Relaxed structures: TiSi

A uniaxial stress strained TiSi along [001]. Positive strain is tensile. The atoms and the rest of the lattice relaxed, so that the only stress is the imposed one.

TiSi (Cmmm), -0.8% uniaxial strain along [001], relaxed in PBE (GPAW):
{"group": "Cmmm", "cell": {"a": 3.654, "b": 4.249, "c": 3.772}, "sites": [["Si", "2d", 0, 0, 0.5], ["Ti", "2b", 0, 0.5, 0]]}

TiSi (Cmmm), -1.6% uniaxial strain along [001], relaxed in PBE (GPAW):
{"group": "Cmmm", "cell": {"a": 3.663, "b": 4.265, "c": 3.742}, "sites": [["Si", "2d", 0, 0, 0.5], ["Ti", "2b", 0, 0.5, 0]]}

TiSi (Cmmm), -2.4% uniaxial strain along [001], relaxed in PBE (GPAW):
{"group": "Cmmm", "cell": {"a": 3.673, "b": 4.282, "c": 3.711}, "sites": [["Si", "2d", 0, 0, 0.5], ["Ti", "2b", 0, 0.5, 0]]}

TiSi (Cmmm), -2.4% uniaxial strain along [001], other dimensions held, relaxed in PBE (GPAW):
{"group": "Cmmm", "cell": {"a": 3.645, "b": 4.231, "c": 3.711}, "sites": [["Si", "2d", 0, 0, 0.5], ["Ti", "2b", 0, 0.5, 0]]}
